Relaxed structures: MgZnO2

Biaxial strain was applied to MgZnO2 in the (0001) plane. Positive strain is tensile. The atoms and the rest of the lattice relaxed, so that the only stress is the imposed one.

MgZnO2 (P3m1), +0.5% biaxial strain in the (0001) plane, relaxed in PBE (VASP):
{"group": "P3m1", "cell": {"a": 3.316, "c": 5.18}, "sites": [["Mg", "1b", "1/3", "2/3", 0.4957], ["O", "1b", "1/3", "2/3", 0.883], ["O", "1c", "2/3", "1/3", 0.3909], ["Zn", "1c", "2/3", "1/3", 0.0024]]}

MgZnO2 (P3m1), +1.5% biaxial strain in the (0001) plane, other dimensions held, relaxed in PBE (VASP):
{"group": "P3m1", "cell": {"a": 3.349, "c": 5.208}, "sites": [["Mg", "1b", "1/3", "2/3", 0.4954], ["O", "1b", "1/3", "2/3", 0.8836], ["O", "1c", "2/3", "1/3", 0.3909], ["Zn", "1c", "2/3", "1/3", 0.0021]]}
